Relaxed structures: LiLa2ReO6

Films of LiLa2ReO6 with (010) faces were cut to different thicknesses. Each has the bulk's composition, and bare surfaces. The in-plane lattice was held at the bulk's, and all atoms relaxed.

LiLa2ReO6 (P21/c), spin-polarized, relaxed in r2SCAN:
{"group": "P2_1/c", "cell": {"a": 5.605, "b": 5.715, "c": 9.55, "beta": 125.14}, "sites": [["La", "4e", 0.2338, 0.5502, 0.2469], ["Li", "2a", 0, 0, 0], ["O", "4e", 0.1653, 0.6992, 0.9538], ["O", "4e", 0.263, 0.2225, 0.9549], ["O", "4e", 0.3446, 0.5202, 0.759], ["Re", "2d", 0.5, 0, 0.5]]}

LiLa2ReO6 (P21/c), spin-polarized, relaxed in PBEsol:
{"group": "P2_1/c", "cell": {"a": 5.519, "b": 5.67, "c": 9.532, "beta": 124.94}, "sites": [["La", "4e", 0.2371, 0.5536, 0.2482], ["Li", "2a", 0, 0, 0], ["O", "4e", 0.1694, 0.696, 0.9569], ["O", "4e", 0.2609, 0.2177, 0.9533], ["O", "4e", 0.3409, 0.5208, 0.7566], ["Re", "2d", 0.5, 0, 0.5]]}

LiLa2ReO6 (P21/c), spin-polarized, relaxed in HSE06:
{"group": "P2_1/c", "cell": {"a": 5.58, "b": 5.769, "c": 9.502, "beta": 124.95}, "sites": [["La", "4e", 0.231, 0.5574, 0.2465], ["Li", "2a", 0, 0, 0], ["O", "4e", 0.1614, 0.694, 0.9523], ["O", "4e", 0.268, 0.2225, 0.9519], ["O", "4e", 0.3499, 0.5243, 0.7602], ["Re", "2d", 0.5, 0, 0.5]]}

The (010) surface of LiLa2ReO6 (P21/c), 5.7 Å film, spin-polarized, relaxed in r2SCAN:
20
Lattice="5.605 -0.0186 0 -0.0824 7.8102 0 0 0 18.3033" pbc="T T F"
O 3.554 1.032 6.022
O 1.055 7.715 6.866
O 0.853 4.164 7.016
La 5.442 2.203 7.228
Re 2.803 7.791 7.26
Li 2.609 4.284 7.599
O 3.037 6.077 7.902
La 0.03 5.812 8.279
O 3.966 3.328 8.412
O 4.221 0.457 8.473
O 1.377 4.372 9.831
O 1.123 7.243 9.891
La 2.874 1.897 10.024
O 0.276 2.181 10.401
Li 5.453 0.37 10.704
Re 0.041 3.895 11.043
La 2.598 6.118 11.075
O 3.697 0.249 11.287
O 3.899 3.801 11.437
O 0.711 4.947 12.281

The (010) surface of LiLa2ReO6 (P21/c), 5.7 Å film, spin-polarized, relaxed in PBEsol:
20
Lattice="5.5195 -0.0014 0 -0.0572 7.8139 0 0 0 18.3033" pbc="T T F"
O 3.578 1.023 6.337
O 1.022 7.807 6.828
O 0.8 4.068 6.908
Re 2.718 0.055 7.527
La 5.436 2.155 7.565
Li 2.524 4.225 7.903
La -0.018 5.754 8.039
O 3.038 6.069 7.997
O 4.099 0.452 8.779
O 4.144 3.546 8.852
O 1.31 4.36 9.524
O 1.356 7.454 9.451
La 2.77 1.847 10.264
O 0.306 2.163 10.306
Li 5.312 0.318 10.401
La 2.648 6.063 10.738
Re 5.449 3.961 10.777
O 3.589 0.16 11.395
O 3.81 3.899 11.475
O 0.79 4.931 11.967

The (010) surface of LiLa2ReO6 (P21/c), 8.5 Å film, spin-polarized, relaxed in r2SCAN:
30
Lattice="5.605 -0.0186 0 -0.0824 7.8102 0 0 0 21.1394" pbc="T T F"
O 3.476 1.406 6.647
O 0.998 7.751 6.773
O 0.649 4.025 6.887
Re 2.729 0.163 7.666
La 0.039 2.039 7.725
La 5.397 5.845 7.705
Li 2.359 4.135 7.822
O 2.758 6.011 8.061
O 4.257 0.324 8.931
O 4.319 3.585 9.076
O 1.678 0.306 9.31
O 1.486 3.434 9.456
O 0.113 5.819 10.028
La 2.552 5.923 10.5
Li 0 0 10.57
La 2.971 1.869 10.64
Re -0.041 3.905 10.57
O 5.41 1.973 11.112
O 4.037 4.357 11.683
O 3.844 7.486 11.829
O 1.204 4.206 12.064
O 1.266 7.468 12.209
O 2.765 1.781 13.078
Li 3.163 3.657 13.317
La 0.126 1.947 13.434
La 5.484 5.753 13.415
Re 2.793 7.628 13.473
O 4.874 3.766 14.252
O 4.524 0.04 14.366
O 2.047 6.385 14.493

The (010) surface of LiLa2ReO6 (P21/c), 8.5 Å film, spin-polarized, relaxed in PBEsol:
30
Lattice="5.5195 -0.0014 0 -0.0572 7.8139 0 0 0 21.1394" pbc="T T F"
O 3.545 1.26 6.6
O 1.016 7.717 6.776
O 0.696 3.975 6.927
Re 2.71 0.14 7.681
La 5.4 5.815 7.707
La 0.073 1.996 7.784
Li 2.42 4.087 7.891
O 2.702 6.004 8.087
O 4.185 0.316 8.984
O 4.246 3.567 9.063
O 1.615 0.333 9.303
O 1.505 3.44 9.485
O 0.124 5.803 10.037
La 2.544 5.948 10.513
Li 0 0 10.57
La 2.919 1.865 10.626
Re -0.029 3.907 10.57
O 5.338 2.009 11.102
O 3.957 4.372 11.655
O 3.847 7.479 11.837
O 1.216 4.246 12.076
O 1.278 7.497 12.155
O 2.76 1.809 13.052
Li 3.042 3.726 13.249
La 0.062 1.997 13.432
La 5.389 5.817 13.356
Re 2.752 7.673 13.459
O 4.766 3.838 14.213
O 4.447 0.096 14.363
O 1.917 6.552 14.539

The (010) surface of LiLa2ReO6 (P21/c), 8.5 Å film, spin-polarized, relaxed in HSE06:
30
Lattice="5.5793 -0.0275 0 -0.0946 7.787 0 0 0 21.1394" pbc="T T F"
O 3.516 1.309 6.604
O 0.989 7.694 6.772
O 0.638 3.996 6.889
Re 2.725 0.136 7.651
La 0.048 2.007 7.725
La 5.355 5.796 7.693
Li 2.307 4.133 7.843
O 2.759 5.98 8.068
O 4.231 0.331 8.934
O 4.316 3.52 9.09
O 1.676 0.324 9.288
O 1.474 3.406 9.471
O 0.121 5.797 9.987
La 2.519 5.917 10.507
Li 0 0 10.57
La 2.966 1.843 10.632
Re -0.047 3.894 10.57
O 5.364 1.963 11.153
O 4.011 4.353 11.668
O 3.808 7.436 11.851
O 1.169 4.239 12.049
O 1.253 7.429 12.206
O 2.726 1.779 13.071
Li 3.178 3.627 13.296
La 0.13 1.964 13.446
La 5.437 5.753 13.414
Re 2.76 7.624 13.488
O 4.847 3.764 14.25
O 4.496 0.065 14.368
O 1.968 6.451 14.535

The (010) surface of LiLa2ReO6 (P21/c), 11.3 Å film, spin-polarized, relaxed in r2SCAN:
40
Lattice="5.605 -0.0186 0 -0.0824 7.8102 0 0 0 23.9754" pbc="T T F"
O 3.544 1.234 6.681
O 1.018 0.038 6.83
O 0.77 3.761 6.831
Re 2.725 0.028 7.644
La -0.013 5.673 7.563
O 2.54 5.975 7.574
Li 2.506 3.995 7.774
La 0.023 2.008 7.956
O 4.191 7.485 8.778
O 4.353 4.134 8.878
O 1.886 0.622 9.175
O 1.654 3.604 9.457
La 2.868 5.832 10.331
O 5.112 1.971 10.423
Re -0.018 3.916 10.516
O 0.448 5.909 10.453
Li 5.495 0.075 10.576
La 2.787 2.075 11.009
O 3.98 4.286 11.709
O 3.834 7.504 11.79
O 1.073 3.608 12.185
O 1.219 0.39 12.267
La -0.056 5.989 12.966
Li 2.651 3.989 13.399
Re 2.826 0.002 13.46
O 3.292 1.995 13.522
La 0.107 1.937 13.644
O 2.268 5.886 13.552
O 4.416 7.5 14.519
O 4.647 4.518 14.8
O 1.592 0.238 15.097
O 1.43 3.59 15.197
La 2.784 5.904 16.019
Li 5.349 0.081 16.201
Re 5.487 3.924 16.331
La 2.831 1.759 16.413
O 5.384 2.06 16.402
O 3.779 3.934 17.145
O 3.531 7.656 17.145
O 0.701 5.148 17.295

The (010) surface of LiLa2ReO6 (P21/c), 11.3 Å film, spin-polarized, relaxed in PBEsol (doubtful):
40
Lattice="5.5195 -0.0014 0 -0.0572 7.8139 0 0 0 23.9754" pbc="T T F"
O 0.942 0.025 6.845
O 3.485 1.298 6.757
O 0.723 3.79 6.861
La 5.465 5.738 7.516
O 2.469 5.988 7.626
Re 2.67 0.06 7.689
Li 2.439 4.028 7.75
La 0.074 1.992 7.962
O 4.154 7.482 8.875
O 4.324 4.188 8.952
O 1.836 0.564 9.276
O 1.655 3.592 9.468
La 2.879 5.86 10.285
O 5.071 2.009 10.432
Li 5.458 0.079 10.546
Re 0.018 3.914 10.527
O 0.465 5.871 10.493
La 2.762 2.054 11.004
O 3.961 4.287 11.708
O 3.829 7.494 11.821
O 1.098 3.588 12.154
O 1.23 0.38 12.267
La -0.026 5.962 12.971
Re 2.806 0.007 13.449
Li 2.67 3.987 13.429
O 3.254 1.963 13.482
O 2.283 5.917 13.543
La 0.148 1.954 13.69
O 4.386 7.498 14.508
O 4.567 4.47 14.699
O 1.593 0.281 15.023
O 1.422 3.576 15.101
La 2.805 5.898 16.013
Li 5.228 0.12 16.225
O 5.257 2.08 16.35
Re 5.402 3.966 16.287
La 2.734 1.831 16.459
O 3.673 3.931 17.131
O 3.455 7.696 17.115
O 0.696 5.206 17.218

The (010) surface of LiLa2ReO6 (P21/c), 11.3 Å film, spin-polarized, relaxed in HSE06:
40
Lattice="5.5793 -0.0275 0 -0.0946 7.787 0 0 0 23.9754" pbc="T T F"
O 3.567 1.156 6.588
O 1.008 0.045 6.807
O 0.779 3.72 6.789
La -0.043 5.635 7.406
O 2.482 5.946 7.485
Re 2.724 0.014 7.577
Li 2.463 3.991 7.77
La 0.028 1.994 7.951
O 4.146 7.393 8.704
O 4.374 4.172 8.832
O 1.935 0.682 9.093
O 1.653 3.604 9.458
O 5.052 1.965 10.339
La 2.862 5.808 10.261
Re -0.025 3.92 10.501
O 0.467 5.897 10.517
Li 5.444 0.087 10.629
La 2.756 2.066 11.02
O 3.93 4.285 11.668
O 3.76 7.455 11.783
O 1.018 3.576 12.193
O 1.188 0.406 12.307
La 5.499 5.946 12.956
Li 2.607 3.994 13.346
Re 2.812 0.012 13.474
O 3.304 1.99 13.458
O 2.215 5.872 13.636
La 0.119 1.928 13.714
O 4.396 7.484 14.517
O 4.678 4.561 14.882
O 1.632 0.293 15.144
O 1.403 3.513 15.272
La 2.771 5.873 16.024
Li 5.3 0.084 16.206
Re 5.466 3.894 16.398
O 5.319 2.039 16.49
La 2.794 1.728 16.57
O 3.75 3.925 17.169
O 3.522 7.6 17.186
O 0.73 5.063 17.388
